Relaxed structures: Zr5TiN6

In Zr5TiN6, every Ti atom was replaced by V or W. Each began in the structure of Zr5TiN6, and the atoms and the lattice relaxed within its symmetry.

Zr5TiN6 (C2/m), relaxed in optB88-vdW (SIESTA):
{"group": "C2/m", "cell": {"a": 10.183, "b": 4.564, "c": 6.447, "beta": 108.38}, "sites": [["N", "2a", 0, 0, 0], ["N", "2c", 0, 0, 0.5], ["N", "4i", 0.163, 0.5, 0.8365], ["N", "4i", 0.1639, 0.5, 0.327], ["Ti", "2b", 0, 0.5, 0], ["Zr", "2d", 0, 0.5, 0.5], ["Zr", "4i", 0.1644, 0, 0.3289], ["Zr", "4i", 0.1669, 0, 0.8362]]}

Zr5VN6 (C2/m), spin-polarized, relaxed in optB88-vdW (SIESTA):
{"group": "C2/m", "cell": {"a": 10.176, "b": 4.565, "c": 6.432, "beta": 108.4}, "sites": [["N", "2a", 0, 0, 0], ["N", "2c", 0, 0, 0.5], ["N", "4i", 0.1639, 0.5, 0.8351], ["N", "4i", 0.1649, 0.5, 0.3287], ["V", "2b", 0, 0.5, 0], ["Zr", "2d", 0, 0.5, 0.5], ["Zr", "4i", 0.1613, 0, 0.3267], ["Zr", "4i", 0.1674, 0, 0.837]]}

Zr5WN6 (C2/m), unstable to distortion according to a learned potential, relaxed in optB88-vdW (SIESTA):
{"group": "C2/m", "cell": {"a": 10.201, "b": 4.567, "c": 6.45, "beta": 108.41}, "sites": [["N", "2a", 0, 0, 0], ["N", "2c", 0, 0, 0.5], ["N", "4i", 0.1665, 0.5, 0.8327], ["N", "4i", 0.1678, 0.5, 0.3343], ["W", "2b", 0, 0.5, 0], ["Zr", "2d", 0, 0.5, 0.5], ["Zr", "4i", 0.1608, 0, 0.327], ["Zr", "4i", 0.1686, 0, 0.8365]]}
